Ir3NiPt2Cu3 (P31m)

This crystal was derived from CoNiCu (P3m1; itself made from Ni by substitution) by replacing Co by Ir, then replacing 66.7% of the Ni by Pt in an ordered pattern.

The geometry is from PBE (VASP, 500 eV cutoff) under symmetry constraints. Single-point runs followed with all-electron PBEsol (FLEUR). Values from the machine-learned potential PET-OMat-S follow a separate relaxation.

Computing times, on virtual CPUs of a shared server
Method | k-points | One run
PBE (VASP) | 8×8×5 | not given
PBEsol (FLEUR) | 8×8×5 | 23 min on 4 CPUs
PET-OMat-S | n/a | under 1 s on 1 CPU
One run is the wall time to compute the 9-atom cell from scratch, at fixed geometry with those k-points, plus any analysis of its bands, orbitals and charges, which differs between methods.

The density of states is a broadened average over interpolated bands, and can be 20% or more from the value at the Fermi level itself. The spins were started parallel, and another order may lie lower.

The crystal is trigonal (P31m). Its primitive cell in JSON:
{"lattice_angstrom": [[4.0507, 2.3387, 0.0], [0.0, 4.6774, 0.0], [0.0, 0.0, 6.517]], "species": ["Ir", "Ir", "Ir", "Pt", "Pt", "Ni", "Cu", "Cu", "Cu"], "fractional": [[0.3372, 0.6667, 0.6625], [0.6667, 0.9962, 0.6625], [0.9962, 0.3372, 0.6625], [0.0, 0.0, 0.0088], [0.3333, 0.3333, 0.0088], [0.6667, 0.6667, 0.9978], [0.9948, 0.6667, 0.3324], [0.3385, 0.9948, 0.3324], [0.6667, 0.3385, 0.3324]]}

Property | PBE | PET-OMat-S | PBEsol
Formation energy (eV/atom) | 0.036 | 0.032 | n/a
Spin moment per atom (μB) | 0.19 | n/a | 0.07
Volume per atom (Å³) | 13.72 | 13.66 | n/a
Bulk modulus (GPa) | n/a | 224 | n/a
Density of states within 0.4 eV of E_F (states/eV per atom) | 1.14 | n/a | 1.19

It has no band gap in PBE, and the states at the Fermi level are mainly Ir d and Pt d.

At 0 K, PET-OMat-S finds no imaginary vibration in a supercell of 72 atoms. In PBE it is unstable against its elements.